Relaxed structures: MoCrSb4

Biaxial strain was applied to MoCrSb4 in the (010) plane. Positive strain is tensile. Indices refer to the conventional cell of the ordered crystal (P2). The atoms and the rest of the lattice relaxed, so that the only stress is the imposed one.

MoCrSb4 (P2), -1% biaxial strain in the (010) plane, spin-polarized, relaxed in PBE (VASP):
{"group": "C2", "cell": {"a": 12.177, "b": 6.641, "c": 9.207, "beta": 131.11}, "sites": [["Cr", "2a", 0, 0.0015, 0], ["Cr", "2a", 0, 0.5017, 0], ["Mo", "2b", 0, 0.2512, 0.5], ["Mo", "2b", 0, 0.7512, 0.5], ["Sb", "4c", 0.0899, 0.9988, 0.36], ["Sb", "4c", 0.0899, 0.4988, 0.36], ["Sb", "4c", 0.2255, 0.2498, 0.1355], ["Sb", "4c", 0.2255, 0.7498, 0.1355]]}

MoCrSb4 (P2), -2% biaxial strain in the (010) plane, spin-polarized, relaxed in PBE (VASP):
{"group": "C2", "cell": {"a": 12.054, "b": 6.697, "c": 9.114, "beta": 131.11}, "sites": [["Cr", "2a", 0, 0.002, 0], ["Cr", "2a", 0, 0.5023, 0], ["Mo", "2b", 0, 0.2505, 0.5], ["Mo", "2b", 0, 0.7505, 0.5], ["Sb", "4c", 0.0895, 0.4983, 0.3594], ["Sb", "4c", 0.0897, 0.9983, 0.3595], ["Sb", "4c", 0.2241, 0.2504, 0.1348], ["Sb", "4c", 0.2242, 0.7503, 0.1348]]}

MoCrSb4 (P2), -3% biaxial strain in the (010) plane, spin-polarized, relaxed in PBE (VASP):
{"group": "P2", "cell": {"a": 5.966, "b": 3.381, "c": 6.797, "beta": 90.29}, "sites": [["Cr", "1a", 0, 0.9938, 0], ["Mo", "1d", 0.5, 0.5018, 0.5], ["Sb", "2e", 0.1811, 0.0053, 0.359], ["Sb", "2e", 0.3114, 0.4969, 0.8656]]}

MoCrSb4 (P2), -3% biaxial strain in the (010) plane, other dimensions held, spin-polarized, relaxed in PBE (VASP):
{"group": "P2", "cell": {"a": 5.966, "b": 3.294, "c": 6.797, "beta": 90.29}, "sites": [["Cr", "1a", 0, 0.9966, 0], ["Mo", "1d", 0.5, 0.4993, 0.5], ["Sb", "2e", 0.1805, 0.0029, 0.3573], ["Sb", "2e", 0.3127, 0.4991, 0.8645]]}
